Crystal record: YMnBi2 (I4/mmm)

The starting structure is that of EuMnBi2 (I4/mmm), with Eu replaced by Y.

Method
Structure relaxed by PBE in the program Quantum ESPRESSO. Relaxed separately: the machine-learned potential MACE-MPA-0.

Computing times, on virtual CPUs of a shared server
Method | k-points | One run
PBE (Quantum ESPRESSO) | 9×9×9 | 4.9 min on 16 CPUs
MACE-MPA-0 | n/a | under 1 s on 1 CPU
One run is the wall time to compute the 8-atom cell from scratch, at fixed geometry with those k-points, plus any analysis of its bands, orbitals and charges, which differs between methods.

The density of states is a broadened average over interpolated bands, and can be 20% or more from the value at the Fermi level itself. The formation energy's elemental references include antiferromagnetic fcc Mn. Bulk YMnBi2 was computed with parallel spins. At its relaxed geometry under PBE, one antiparallel start ends about 70 meV per magnetic atom higher, and no other order was tried. The k-mesh alone can make changes of about 3% in the density of states, so its trend here is hardly resolved.

Properties
Property | Method and value
Formation energy (eV/atom) | PBE gives −0.285, MACE-MPA-0 gives −0.281
Spin moment per atom (μB) | PBE gives 0.98
Volume per atom (Å³) | PBE gives 26.09, MACE-MPA-0 gives 25.86
Bulk modulus (GPa) | MACE-MPA-0 gives 57
Density of states at E_F (states/eV per atom) | PBE gives 0.52

It has no band gap in PBE.

Stability
At 0 K, MACE-MPA-0 finds a vibration that is very soft or unstable.

Structure
The crystal is tetragonal (I4/mmm). Its primitive cell in POSCAR format:
YMnBi2
1.0
0 -4.4388 0
0 0 -4.4388
10.5941 -2.2194 2.2194
Mn Y Bi
2 2 4
Direct
0.75 0.75 0.5
0.25 0.25 0.5
0.8774 0.1226 0.2452
0.1226 0.8774 0.7548
0 0.5 0
0.5 0 0
0.6631 0.3369 0.6739
0.3369 0.6631 0.3261